Relaxed structures: WMoIrCu

Hydrostatic pressure was applied to WMoIrCu. The atoms and the lattice relaxed at each pressure.

WMoIrCu (Pmm2), at 5 GPa, relaxed in r2SCAN (VASP):
{"group": "Pmm2", "cell": {"a": 2.714, "b": 4.351, "c": 4.781}, "sites": [["Cu", "1c", 0.5, 0, 0.6658], ["Ir", "1d", 0.5, 0.5, 0.3445], ["Mo", "1b", 0, 0.5, 0.8268], ["W", "1a", 0, 0, 0.1629]]}

WMoIrCu (Pmm2), at 5 GPa, relaxed in PBEsol (Quantum ESPRESSO):
{"group": "Pmm2", "cell": {"a": 2.697, "b": 4.332, "c": 4.741}, "sites": [["Cu", "1c", 0.5, 0, 0.6665], ["Ir", "1d", 0.5, 0.5, 0.3433], ["Mo", "1b", 0, 0.5, 0.8265], ["W", "1a", 0, 0, 0.1638]]}

WMoIrCu (Pmm2), at 10 GPa, relaxed in r2SCAN (VASP):
{"group": "Pmm2", "cell": {"a": 2.7, "b": 4.331, "c": 4.754}, "sites": [["Cu", "1c", 0.5, 0, 0.6659], ["Ir", "1d", 0.5, 0.5, 0.3444], ["Mo", "1b", 0, 0.5, 0.8267], ["W", "1a", 0, 0, 0.163]]}

WMoIrCu (Pmm2), at 10 GPa, relaxed in PBEsol (Quantum ESPRESSO):
{"group": "Pmm2", "cell": {"a": 2.683, "b": 4.312, "c": 4.715}, "sites": [["Cu", "1c", 0.5, 0, 0.6664], ["Ir", "1d", 0.5, 0.5, 0.3433], ["Mo", "1b", 0, 0.5, 0.8265], ["W", "1a", 0, 0, 0.1638]]}

WMoIrCu (Pmm2), at 20 GPa, relaxed in r2SCAN (VASP):
{"group": "Pmm2", "cell": {"a": 2.675, "b": 4.294, "c": 4.705}, "sites": [["Cu", "1c", 0.5, 0, 0.6658], ["Ir", "1d", 0.5, 0.5, 0.3444], ["Mo", "1b", 0, 0.5, 0.8267], ["W", "1a", 0, 0, 0.1631]]}

WMoIrCu (Pmm2), at 20 GPa, relaxed in PBEsol (Quantum ESPRESSO):
{"group": "Pmm2", "cell": {"a": 2.659, "b": 4.275, "c": 4.669}, "sites": [["Cu", "1c", 0.5, 0, 0.6663], ["Ir", "1d", 0.5, 0.5, 0.3434], ["Mo", "1b", 0, 0.5, 0.8265], ["W", "1a", 0, 0, 0.1638]]}
